Computed properties of BaZrPt4 (F-43m)

The starting structure is that of PrAl2 (Fd-3m), with Pr replaced by equal parts of Ba and Zr and Al replaced by Pt in one ordered arrangement.

Method
The geometry is from PBEsol (VASP, 450 eV cutoff) under symmetry constraints. Values from the machine-learned potential PET-OMat-S follow a separate relaxation.

Computing times, on virtual CPUs of a shared server
Method | k-points | One run
PBEsol (VASP) | 8×8×8 | 2.1 min on 1 CPU
revTPSS (VASP) | 8×8×8 | 4.2 min on 2 CPUs
PET-OMat-S | n/a | under 1 s on 1 CPU
One run is the wall time to compute the 6-atom cell from scratch, at fixed geometry with those k-points, plus any analysis of its bands, orbitals and charges, which differs between methods.

A machine-learned potential finds that this structure, once disturbed, distorts and gains at least 157 meV per atom. The density of states is a broadened average over interpolated bands, and can be 20% or more from the value at the Fermi level itself. The orbitals' densities at the program's own Fermi level add up to more than the PBEsol density of states. Two such values in three are over 10% too low, and some by half.

Properties
Formation energy (eV/atom): PBEsol gives −0.539, PET-OMat-S gives −0.531
Volume per atom (Å³): PBEsol gives 18.85, PET-OMat-S gives 19.67
Density of states at E_F (states/eV per atom): PBEsol gives 0.42

It has no band gap in PBEsol, and the states at the Fermi level are mainly Pt d and Zr d.

Stability
At 0 K, PET-OMat-S finds it unstable, with imaginary vibration at the zone centre (down to 44i cm⁻¹).

Structure
data_BaZrPt4
_symmetry_space_group_name_H-M 'F-43m'
_symmetry_Int_Tables_number 216
_cell_length_a 7.676
_cell_length_b 7.676
_cell_length_c 7.676
_cell_angle_alpha 90
_cell_angle_beta 90
_cell_angle_gamma 90
loop_
_atom_site_label
_atom_site_fract_x
_atom_site_fract_y
_atom_site_fract_z
Zr1 0.25 0.25 0.25
Ba1 0 0 0
Pt1 0.1246 0.1246 0.6246